Sr2CuZnN (P4/mmm)

This crystal was built from Sr2NiZnN (P4/mmm) by replacing Ni by Cu.

PBEsol: plane-wave DFT (our DFT code), gave the structure
HSE06: hybrid DFT (our DFT code), relaxed for itself

Computing times, on virtual CPUs of a shared AMD EPYC server
Method | k-points | One run
PBEsol (our DFT code) | 7×7×11 | 22 s on 1 CPU
r2SCAN (our DFT code) | 7×7×11 | 34 s on 1 CPU
HSE06 (our DFT code) | 6×6×9 | 51 s on 4 CPUs
One run is the wall time to compute the 5-atom cell from scratch, at fixed geometry with those k-points, plus any analysis of its bands, orbitals and charges, which differs between methods.

The plasma energy is the unscreened one, from the bands' slopes on the Fermi surface, which was sampled on a fine grid of its own, and not on the k-mesh. It is not the plasmon's energy, which is shifted by transitions between bands. Among metals that have been measured, Drude fits to optical data mostly come within 10% of such values for simple and noble metals. They are up to about 40% lower for transition metals and their compounds, and lower still for strongly correlated ones. The mean over directions is a root mean square. The product ρλ of resistivity and mean free path follows from the Fermi surface alone, which was sampled on a fine grid of its own, and not on the k-mesh. It assumes one mean free path λ for all electrons, and gives neither ρ nor λ by itself. The smaller it is, the less resistivity a thin film's or wire's surfaces add. As a guide to real films it is rough: among metals that have been measured, fits to resistivity against thickness match it for some, and are larger for most, at times tenfold. The mean over directions is a harmonic one, and can be far from the value in any one direction: here the values in the basal plane and along c differ by a factor of up to 2.4. HSE06 tends to make a metal's bands too wide and its moments too large, so a GGA is often nearer to measurement.

The crystal is tetragonal (P4/mmm). Its primitive cell in JSON:
{"lattice_angstrom": [[5.3233, 0.0, 0.0], [0.0, 5.3233, 0.0], [0.0, 0.0, 3.713]], "species": ["N", "Cu", "Zn", "Sr", "Sr"], "fractional": [[0.0, 0.0, 0.5], [0.0, 0.0, 0.0], [0.5, 0.5, 0.0], [0.0, 0.5, 0.5], [0.5, 0.0, 0.5]]}

At 0 K, PBEsol finds an imaginary vibration in a supercell of 80 atoms, which may only come from too few k-points, though PBEsol in the program VASP finds no imaginary vibration at the zone centre.

Formation energy (eV/atom): PBEsol gives −0.257, HSE06 gives −0.157
Volume per atom (Å³): PBEsol gives 21.04, HSE06 gives 22.04
Drude plasma energy (mean over directions), in eV: PBEsol gives 4.27
Resistivity times mean free path, ρλ (mean over directions), in 10⁻¹⁶ Ω m²: PBEsol gives 12.8

It has no band gap in PBEsol. It has none in HSE06 either. Local-orbital LDA in the program SIESTA disagrees on the formation energy, giving −0.411 eV/atom.